Sb2S7 (P-1)

Sb2S7 was derived from P2S7 (P-1) by replacing P by Sb.

The geometry is from r2SCAN+D3(BJ) (VASP, 520 eV cutoff) under symmetry constraints. Single-point runs followed with the hybrid HSE06+D3(BJ) (VASP).

Computing times, on virtual CPUs of a shared Intel Xeon server
Method | k-points | One run
r2SCAN+D3(BJ) (VASP) | 4×4×2 | not given
r2SCAN+D3(BJ) (GPAW) | 4×4×2 | 99 min on 8 CPUs
r2SCAN+rVV10 (VASP) | 4×4×2 | not given
PBE0 (VASP) | 2×2×1 | not given
HSE06+D3(BJ) (VASP) | 2×2×1 | not given
One run is the wall time to compute the 18-atom cell from scratch, at fixed geometry with those k-points, plus any analysis of its bands, orbitals and charges, which differs between methods.

Spin-orbit coupling is left out of the properties listed below, though the crystal holds Sb. The formation energy's elemental references include the S8 molecule.

The crystal is triclinic (P-1). Its primitive cell in extended XYZ format, in Å:
18
Lattice="6.6392 0.0114 -0.5063 0.5228 6.6138 -0.2666 -0.5561 1.0927 10.8018" pbc="T T T"
Sb 6.578 1.715 0.01
Sb 0.028 6.003 10.019
Sb 2.843 2.251 5.574
Sb 3.763 5.467 4.455
S 1.564 6.146 0.99
S 5.042 1.572 9.039
S 1.108 5.81 7.79
S 5.498 1.908 2.239
S 1.702 2.35 7.777
S 4.903 5.368 2.252
S 1.937 2.882 0.095
S 4.669 4.836 9.934
S 2.169 3.579 3.737
S 4.437 4.139 6.292
S 1.897 6.926 4.531
S 4.709 0.792 5.498
S 2.645 7.09 8.16
S 3.961 0.628 1.869

Band gap (eV): r2SCAN+D3(BJ) gives 1.33, HSE06+D3(BJ) gives 1.94
Formation energy (eV/atom): r2SCAN+D3(BJ) gives −0.100
Volume per atom (Å³): r2SCAN+D3(BJ) gives 26.33
Harmonic-mean electron mass (m_e): r2SCAN+D3(BJ) gives 0.804

In r2SCAN+D3(BJ) the valence edge is mainly S p; the conduction edge is mainly S p and Sb s. The machine-learned potential PET-OMAD-S+D3(BJ) disagrees on the volume per atom, giving 22.63 Å³. PBE0 typically makes a semiconductor's gap 0.5 eV too wide. The hybrid PBE0 in the program VASP disagrees on the band gap, giving 2.68 eV.

At 0 K, the machine-learned potential PET-OMAD-S+D3(BJ) finds no imaginary vibration in a supercell of 72 atoms.